Relaxed structures: Ti3InO

One point defect at a time was put into Ti3InO: O vacancy; Ti vacancy (14-fold site). The perfect cell has 30 atoms. Its lattice was held, and the atoms relaxed.

A neutral O vacancy in Ti3InO (Cmcm), 30-atom cell, relaxed in r2SCAN:
{"group": "C2/m", "cell": {"a": 11.078, "b": 9.182, "c": 8.773, "beta": 90.0}, "sites": [["In", "4i", 0.249, 0.5, 0.2517], ["In", "8j", 0.2496, 0.1661, 0.2492], ["O", "2c", 0, 0, 0.5], ["O", "4g", 0, 0.3326, 0], ["O", "4h", 0, 0.3324, 0.5], ["Ti", "4i", 0.0194, 0, 0.2498], ["Ti", "4i", 0.12, 0.5, 0.5237], ["Ti", "4i", 0.1202, 0.5, 0.9765], ["Ti", "8j", 0.0234, 0.3322, 0.2482], ["Ti", "8j", 0.1206, 0.1638, 0.9729], ["Ti", "8j", 0.1217, 0.167, 0.521]]}

A neutral O vacancy in Ti3InO (Cmcm), 30-atom cell, relaxed in PBEsol:
{"group": "C2/m", "cell": {"a": 11.026, "b": 9.167, "c": 8.636, "beta": 90.0}, "sites": [["In", "4i", 0.2481, 0.5, 0.2514], ["In", "8j", 0.2491, 0.1661, 0.2494], ["O", "2c", 0, 0, 0.5], ["O", "4g", 0, 0.3325, 0], ["O", "4h", 0, 0.3322, 0.5], ["Ti", "4i", 0.02, 0, 0.2487], ["Ti", "4i", 0.1189, 0.5, 0.5262], ["Ti", "4i", 0.1192, 0.5, 0.9742], ["Ti", "8j", 0.0238, 0.3317, 0.2481], ["Ti", "8j", 0.12, 0.1642, 0.9712], ["Ti", "8j", 0.1206, 0.1666, 0.5232]]}

A neutral Ti vacancy (14-fold site) in Ti3InO (Cmcm), 30-atom cell, relaxed in r2SCAN:
29
Lattice="4.591 -5.5391 0 -4.591 -5.5391 0 0 0 -8.7728" pbc="T T T"
O -1.507 -5.537 -8.764
O 4.568 -5.537 -8.764
O 1.53 -5.568 -8.748
Ti -0.02 -6.857 -8.558
Ti 3.08 -6.857 -8.558
Ti 0.009 -10.866 -6.623
In 1.53 -8.353 -6.605
In -1.575 -8.301 -6.622
Ti -1.539 -5.327 -6.623
Ti 1.53 -5.28 -6.583
In 0.045 -2.762 -6.622
Ti -3.061 -6.884 -4.555
Ti -0.003 -6.875 -4.61
Ti 3.064 -6.875 -4.61
O 0.001 -11.073 -4.368
O -1.532 -5.533 -4.368
O 1.53 -5.531 -4.396
Ti -3.061 -4.192 -4.187
Ti 0.016 -4.181 -4.173
Ti 3.045 -4.181 -4.173
In 0.004 -8.293 -2.178
Ti -1.49 -5.777 -2.152
Ti 1.53 -5.78 -2.201
In -1.534 -2.754 -2.178
Ti -0.04 -0.238 -2.152
In 1.53 -2.678 -2.096
Ti 0.03 -4.216 -0.257
Ti 3.03 -4.216 -0.257
Ti -3.061 -4.324 -0.22

A neutral Ti vacancy (14-fold site) in Ti3InO (Cmcm), 30-atom cell, relaxed in PBEsol:
29
Lattice="4.5834 -5.513 0 -4.5834 -5.513 0 0 0 -8.6358" pbc="T T T"
O -1.521 -5.531 -8.626
O 1.528 -5.537 -8.618
O -0.007 -0.018 -8.626
Ti -0.015 -6.814 -8.407
Ti 3.071 -6.814 -8.407
Ti 0.005 -10.8 -6.521
In -1.581 -8.261 -6.52
In 1.528 -8.319 -6.504
Ti -1.533 -5.287 -6.521
Ti 1.528 -5.252 -6.478
In 0.053 -2.748 -6.52
Ti -0.007 -6.829 -4.564
Ti 3.062 -6.829 -4.564
Ti -3.056 -6.833 -4.483
O -0.002 -11.014 -4.306
O -1.526 -5.502 -4.306
O 1.528 -5.508 -4.324
Ti -3.056 -4.183 -4.103
Ti 0.017 -4.171 -4.086
Ti 3.039 -4.171 -4.086
Ti 1.528 -5.762 -2.167
In 0.003 -8.246 -2.147
Ti -1.496 -5.755 -2.119
In -1.531 -2.733 -2.147
Ti -0.032 -0.242 -2.119
In 1.528 -2.657 -2.041
Ti 0.019 -4.217 -0.265
Ti 3.037 -4.217 -0.265
Ti -3.056 -4.303 -0.237
